TaOSe (Cmmm)

The starting structure is that of NbO2 (P4_2/mnm), with Nb replaced by Ta and half of the O replaced by Se in one ordered arrangement.

We optimised the atoms and lattice with plane-wave PBE, keeping the symmetry. For comparison we relaxed it with the machine-learned potential SevenNet-0 and r2SCAN.

Computing times, on virtual CPUs of a shared Intel Xeon (Granite Rapids) server
Method | k-points | One run
PBE | 7×7×12 | 79 s on 1 CPU
r2SCAN | 7×7×12 | 1.8 min on 1 CPU
SevenNet-0 | n/a | under 1 s on 1 CPU
One run is the wall time to compute the 6-atom cell from scratch, at fixed geometry with those k-points, plus any analysis of its bands, orbitals and charges, which differs between methods.

A machine-learned potential finds that this structure, once disturbed, distorts and gains at least 97 meV per atom. The density of states is a broadened average over interpolated bands, and can be 20% or more from the value at the Fermi level itself.

The crystal is orthorhombic, Cmmm (No. 65), with a = 6.760 Å, b = 9.132 Å, c = 3.264 Å. Its sites are O 4h (0.188, 0, 1/2); Se 4i (0, 0.284, 0); Ta 2c (0, 1/2, 1/2), 2a (0, 0, 0).

Formation energy (eV/atom): PBE gives −1.459, SevenNet-0 gives −1.582, r2SCAN gives −1.645
Volume per atom (Å³): PBE gives 16.79, SevenNet-0 gives 16.54, r2SCAN gives 16.50
Bulk modulus (GPa): PBE gives 152, SevenNet-0 gives 145
Density of states at E_F (states/eV per atom): PBE gives 0.49, r2SCAN gives 0.41
Shear modulus (GPa): PBE gives 74, SevenNet-0 gives 49
Highest phonon at Γ (cm⁻¹): PBE gives 593, SevenNet-0 gives 508

It has no band gap in PBE, and the states at the Fermi level are mainly Ta d.

At 0 K, PBE finds no imaginary vibration at the zone centre, though SevenNet-0 finds a vibration that is very soft or unstable.